Relaxed structures: In4Al3P2As5

In In4Al3P2As5, one As atom in 10 (site 2 of 5) was replaced by Si, S or Sn. All runs used one cell of 28 atoms, in which the atoms and the lattice relaxed.

In4Al3P2As5 (P1), relaxed in r2SCAN+D3(BJ)-ATM:
28
Lattice="6.8397 2.0595 0.0053 0.0002 8.2374 -0.0001 -1.2338 4.1185 12.3334" pbc="T T T"
P 6.712 6.179 0.209
P 6.712 10.297 0.209
Al 6.156 4.119 1.334
Al 6.156 8.238 1.334
P 3.817 4.119 1.833
P 3.817 8.238 1.833
Al 3.195 2.06 2.948
Al 3.195 6.178 2.948
As 0.766 2.059 3.318
As 0.766 6.178 3.317
In 0.085 4.118 4.771
In 0.085 8.237 4.771
As 4.327 6.178 5.106
As 4.327 10.297 5.106
In 3.73 4.119 6.577
In 3.73 8.237 6.577
As 1.181 4.119 7.162
As 1.182 8.238 7.162
Al 0.624 6.178 8.395
Al 0.624 10.297 8.395
As 5.077 8.237 8.82
As 5.077 12.356 8.82
In 4.372 6.178 10.245
In 4.372 10.296 10.245
As 1.772 6.177 10.549
As 1.772 10.296 10.549
In 1.155 8.236 12.023
In 1.155 12.355 12.023

Si substituting for As (site 2 of 5) in In4Al3P2As5 (P1), 1 in 10, relaxed in r2SCAN:
28
Lattice="6.8691 2.0513 -0.0203 0.0064 8.1838 0.0011 -1.2825 4.0926 12.4941" pbc="T T T"
P 6.75 6.141 0.195
P 6.758 10.237 0.182
Al 6.185 4.093 1.341
Al 6.187 8.194 1.336
P 3.832 4.085 1.823
P 3.837 8.194 1.816
Al 3.205 2.046 2.973
Al 3.215 6.143 2.962
As 0.769 2.052 3.365
As 0.77 6.129 3.357
In 0.016 4.097 4.845
In 0.072 8.18 4.832
Si 4.337 6.143 5.113
As 4.329 10.231 5.172
In 3.728 4.173 6.656
In 3.726 8.114 6.663
As 1.165 4.086 7.243
As 1.161 8.191 7.245
Al 0.594 6.136 8.49
Al 0.6 10.235 8.506
As 5.067 8.203 8.918
As 5.068 12.27 8.922
In 4.361 6.147 10.369
In 4.348 10.236 10.391
As 1.748 6.143 10.653
As 1.74 10.229 10.678
In 1.12 8.174 12.171
In 1.127 12.291 12.165

Si substituting for As (site 2 of 5) in In4Al3P2As5 (P1), 1 in 10, relaxed in PBEsol:
28
Lattice="6.8516 2.0465 -0.0179 0.0072 8.1621 0.001 -1.2747 4.0815 12.4476" pbc="T T T"
P 6.737 6.125 0.198
P 6.745 10.211 0.183
Al 6.166 4.083 1.337
Al 6.169 8.173 1.331
P 3.819 4.075 1.815
P 3.825 8.173 1.807
Al 3.208 6.128 2.948
Al 3.2 2.04 2.961
As 0.769 6.111 3.345
As 0.766 2.048 3.354
In 0.017 4.086 4.827
In 0.071 8.157 4.811
Si 4.331 6.128 5.095
As 4.322 10.204 5.161
In 3.725 4.165 6.631
In 3.72 8.09 6.637
As 1.17 4.074 7.209
As 1.163 8.17 7.212
Al 0.597 6.119 8.456
Al 0.604 10.209 8.475
As 5.052 8.183 8.887
As 5.055 12.236 8.892
In 4.356 6.131 10.336
In 4.341 10.209 10.361
As 1.751 6.127 10.618
As 1.742 10.202 10.647
In 1.119 8.15 12.131
In 1.126 12.26 12.124

Si substituting for As (site 2 of 5) in In4Al3P2As5 (P1), 1 in 10, relaxed in r2SCAN+D3(BJ)-ATM:
28
Lattice="6.8447 2.0414 -0.0184 0.0039 8.1528 0.0006 -1.276 4.0768 12.446" pbc="T T T"
P 6.725 6.116 0.196
P 6.731 10.196 0.183
Al 6.163 4.075 1.338
Al 6.163 8.161 1.333
P 3.818 4.068 1.817
P 3.821 8.163 1.81
Al 3.201 6.119 2.95
Al 3.195 2.037 2.962
As 0.766 6.104 3.343
As 0.767 2.044 3.352
In 0.016 4.08 4.828
In 0.069 8.148 4.813
Si 4.321 6.119 5.093
As 4.311 10.192 5.154
In 3.719 4.156 6.632
In 3.712 8.081 6.637
As 1.163 4.07 7.214
As 1.155 8.16 7.217
Al 0.593 6.112 8.456
Al 0.598 10.196 8.473
As 5.048 8.169 8.884
As 5.05 12.221 8.889
In 4.346 6.121 10.332
In 4.332 10.194 10.353
As 1.742 6.119 10.612
As 1.734 10.19 10.637
In 1.117 8.142 12.127
In 1.122 12.243 12.12

S substituting for As (site 2 of 5) in In4Al3P2As5 (P1), 1 in 10, relaxed in r2SCAN:
28
Lattice="6.8592 2.0722 -0.0148 0.0079 8.2625 -0.0265 -1.2575 4.0905 12.4051" pbc="T T T"
P 6.73 6.196 0.177
P 6.741 10.325 0.166
Al 6.168 4.132 1.308
Al 6.189 8.264 1.301
P 3.832 4.136 1.847
P 3.845 8.25 1.84
Al 3.191 2.069 2.946
Al 3.229 6.191 2.959
As 0.747 2.052 3.329
As 0.786 6.206 3.321
In 0.1 4.139 4.764
In 0.093 8.261 4.789
S 4.312 6.182 5.055
As 4.342 10.319 5.078
In 3.69 4.095 6.597
In 3.741 8.284 6.594
As 1.129 4.106 7.191
As 1.186 8.217 7.184
Al 0.627 10.29 8.415
Al 0.62 6.17 8.458
As 5.085 8.224 8.841
As 5.084 12.372 8.803
In 4.368 6.164 10.289
In 4.369 10.31 10.259
As 1.762 6.154 10.62
As 1.76 10.291 10.58
In 1.142 8.239 12.086
In 1.153 12.345 12.08

S substituting for As (site 2 of 5) in In4Al3P2As5 (P1), 1 in 10, relaxed in PBEsol:
28
Lattice="6.8406 2.0694 -0.0121 0.0081 8.2509 -0.0275 -1.2487 4.0829 12.3385" pbc="T T T"
P 6.713 6.188 0.17
P 6.724 10.309 0.168
Al 6.147 4.128 1.292
Al 6.167 8.25 1.289
P 3.819 4.133 1.837
P 3.83 8.234 1.834
Al 3.182 2.068 2.92
Al 3.222 6.18 2.951
As 0.742 2.049 3.307
As 0.78 6.194 3.303
In 0.096 4.129 4.736
In 0.098 8.25 4.758
S 4.308 6.172 5.049
As 4.339 10.303 5.046
In 3.683 4.087 6.555
In 3.736 8.272 6.556
As 1.132 4.103 7.15
As 1.19 8.203 7.142
Al 0.629 6.162 8.42
Al 0.635 10.276 8.366
As 5.074 8.208 8.798
As 5.073 12.357 8.754
In 4.361 6.153 10.239
In 4.361 10.296 10.199
As 1.763 10.276 10.531
As 1.766 6.143 10.583
In 1.141 8.23 12.027
In 1.151 12.322 12.025

S substituting for As (site 2 of 5) in In4Al3P2As5 (P1), 1 in 10, relaxed in r2SCAN+D3(BJ)-ATM:
28
Lattice="6.8306 2.0654 -0.011 0.009 8.2316 -0.0247 -1.2456 4.0775 12.3555" pbc="T T T"
P 6.701 6.175 0.182
P 6.712 10.287 0.172
Al 6.142 4.118 1.304
Al 6.163 8.234 1.3
P 3.817 4.122 1.843
P 3.829 8.22 1.839
Al 3.178 2.063 2.933
Al 3.217 6.168 2.948
As 0.743 2.047 3.315
As 0.784 6.183 3.308
In 0.1 4.125 4.747
In 0.097 8.231 4.77
S 4.296 6.16 5.039
As 4.327 10.282 5.059
In 3.679 4.08 6.573
In 3.734 8.254 6.572
As 1.128 4.092 7.163
As 1.189 8.186 7.155
Al 0.626 6.148 8.426
Al 0.634 10.252 8.381
As 5.07 8.195 8.81
As 5.07 12.329 8.77
In 4.358 10.274 10.222
In 4.356 6.143 10.252
As 1.759 10.255 10.54
As 1.76 6.133 10.582
In 1.144 8.211 12.043
In 1.155 12.3 12.039

Sn substituting for As (site 2 of 5) in In4Al3P2As5 (P1), 1 in 10, relaxed in r2SCAN:
28
Lattice="6.9092 2.0567 -0.0164 0.0034 8.2154 0.0012 -1.2848 4.1092 12.5919" pbc="T T T"
P 6.799 6.157 0.229
P 6.796 10.28 0.178
Al 6.22 8.228 1.333
Al 6.223 4.101 1.354
P 3.849 4.078 1.793
P 3.859 8.247 1.762
Al 3.189 6.178 2.823
Al 3.228 2.04 2.979
As 0.796 2.026 3.37
As 0.774 6.179 3.351
In 0.198 4.105 4.852
In 0.075 8.211 4.874
Sn 4.375 6.171 5.141
As 4.354 10.271 5.207
In 3.747 4.088 6.837
In 3.708 8.251 6.827
As 1.165 4.086 7.33
As 1.126 8.24 7.314
Al 0.587 6.165 8.55
Al 0.575 10.27 8.602
As 5.104 8.252 9.043
As 5.1 12.299 9.082
In 4.374 6.179 10.464
In 4.372 10.264 10.537
As 1.753 6.17 10.706
As 1.749 10.263 10.767
In 1.122 8.188 12.24
In 1.121 12.352 12.218

Sn substituting for As (site 2 of 5) in In4Al3P2As5 (P1), 1 in 10, relaxed in PBEsol:
28
Lattice="6.889 2.0518 -0.0158 0.0045 8.192 0.0011 -1.2794 4.0972 12.5476" pbc="T T T"
P 6.784 6.14 0.234
P 6.779 10.253 0.178
Al 6.2 4.089 1.349
Al 6.201 8.207 1.327
P 3.846 8.227 1.749
P 3.833 4.066 1.784
Al 3.18 6.164 2.803
Al 3.221 2.034 2.968
As 0.772 6.163 3.341
As 0.792 2.018 3.359
In 0.202 4.093 4.832
In 0.073 8.188 4.857
Sn 4.367 6.153 5.116
As 4.344 10.242 5.196
In 3.742 4.081 6.814
In 3.701 8.224 6.803
As 1.167 4.072 7.297
As 1.126 8.217 7.281
Al 0.588 6.146 8.514
Al 0.578 10.241 8.573
As 5.087 8.232 9.014
As 5.083 12.262 9.056
In 4.365 6.163 10.432
In 4.361 10.234 10.511
As 1.752 6.153 10.67
As 1.748 10.233 10.739
In 1.117 8.161 12.2
In 1.116 12.32 12.176

Sn substituting for As (site 2 of 5) in In4Al3P2As5 (P1), 1 in 10, relaxed in r2SCAN+D3(BJ)-ATM:
28
Lattice="6.883 2.0463 -0.0167 0.0005 8.1835 0.0008 -1.2819 4.093 12.5454" pbc="T T T"
P 6.773 6.131 0.23
P 6.766 10.238 0.178
Al 6.199 4.082 1.35
Al 6.195 8.194 1.327
P 3.834 4.061 1.786
P 3.843 8.215 1.754
Al 3.175 6.154 2.809
Al 3.217 2.031 2.967
As 0.769 6.153 3.338
As 0.794 2.015 3.356
In 0.198 4.084 4.834
In 0.071 8.178 4.856
Sn 4.357 6.146 5.119
As 4.333 10.23 5.188
In 3.736 4.072 6.813
In 3.689 8.216 6.8
As 1.161 4.071 7.302
As 1.116 8.209 7.286
Al 0.581 6.141 8.516
Al 0.57 10.231 8.57
As 5.081 8.218 9.009
As 5.077 12.249 9.05
In 4.354 6.153 10.427
In 4.351 10.22 10.5
As 1.743 6.146 10.664
As 1.739 10.223 10.728
In 1.114 8.155 12.196
In 1.111 12.304 12.173
